Relaxed structures: CoCu

Films of CoCu with (100) faces were cut to different thicknesses. Each has the bulk's composition, and bare surfaces. Indices refer to the conventional cell of the ordered crystal (C2/m). On the cubic axes of the simpler crystal in which Co and Cu aren't told apart, (100) is of the type {111}. The in-plane lattice was held at the bulk's, and all atoms relaxed.

CoCu (C2/m), spin-polarized, relaxed in PBE:
{"group": "C2/m", "cell": {"a": 8.317, "b": 2.499, "c": 4.462, "beta": 99.19}, "sites": [["Co", "4i", 0.1273, 0.5, 0.895], ["Cu", "4i", 0.1241, 0, 0.3845]]}

The (100) surface of CoCu (C2/m), 12.3 Å film, spin-polarized, relaxed in PBE:
12
Lattice="2.4985 0 0 0 4.4619 0 0 0 23.2792" pbc="T T F"
Cu 0 1.612 6.429
Co 1.249 3.866 6.612
Cu 1.249 2.23 8.55
Co 0 4.435 8.556
Cu 1.249 0.887 10.607
Co 0 3.154 10.636
Co 1.249 3.77 12.644
Cu 0 1.575 12.672
Cu 0 0.232 14.729
Co 1.249 2.489 14.723
Co 0 3.058 16.667
Cu 1.249 0.85 16.85

The (100) surface of CoCu (C2/m), 16.4 Å film, spin-polarized, relaxed in PBE:
16
Lattice="2.4985 0 0 0 4.4619 0 0 0 27.3847" pbc="T T F"
Cu 0 1.614 6.427
Co 1.249 3.868 6.613
Cu 1.249 2.229 8.549
Co 0 4.434 8.556
Cu 1.249 0.886 10.609
Co 0 3.152 10.633
Co 1.249 3.765 12.644
Cu 0 1.579 12.675
Cu 0 0.217 14.709
Co 1.249 2.492 14.741
Cu 1.249 0.91 16.775
Co 0 3.105 16.751
Co 0 1.823 18.829
Cu 1.249 4.029 18.836
Co 1.249 2.389 20.772
Cu 0 0.181 20.957
